TiReSSe3 (P3m1)

TiReSSe3 was modelled from MoReSSe3 (P3m1; itself made from MoSe2 by substitution) by replacing Mo by Nb, then replacing Nb by Ti.

Structure relaxed by PBE+D3(BJ) in the program VASP. Also run on that structure: r2SCAN (VASP).

Computing times, on virtual CPUs of a shared server
Method | k-points | One run
PBE+D3(BJ) (VASP) | 13×13×3 | 4.4 min on 1 CPU
r2SCAN (VASP) | 13×13×3 | 15 min on 2 CPUs
One run is the wall time to compute the 6-atom cell from scratch, at fixed geometry with those k-points, plus any analysis of its bands, orbitals and charges, which differs between methods.

A machine-learned potential finds that this structure, once disturbed, distorts and gains at least 20 meV per atom. The density of states is a broadened average over interpolated bands, and can be 20% or more from the value at the Fermi level itself. The formation energy's elemental references include the S8 molecule. The spins were started parallel, and another order may lie lower.

Formation energy (eV/atom): PBE+D3(BJ) gives −0.620
Spin moment per atom (μB): PBE+D3(BJ) gives 0.05, r2SCAN gives 0.11
Volume per atom (Å³): PBE+D3(BJ) gives 19.67
Density of states at E_F (states/eV per atom): PBE+D3(BJ) gives 0.63, r2SCAN gives 0.48

It has no band gap in PBE+D3(BJ), and the states at the Fermi level are mainly Re d and Ti d.

{"space_group": "P3m1 (No. 156)", "abc_angstrom": [3.359, 3.359, 12.078], "angles": [90, 90, 120], "sites": [["S", "1b", 0.3333, 0.6667, 0.6272], ["Se", "1b", 0.3333, 0.6667, 0.8786], ["Se", "1c", 0.6667, 0.3333, 0.3852], ["Se", "1c", 0.6667, 0.3333, 0.1145], ["Ti", "1b", 0.3333, 0.6667, 0.2506], ["Re", "1c", 0.6667, 0.3333, 0.744]]}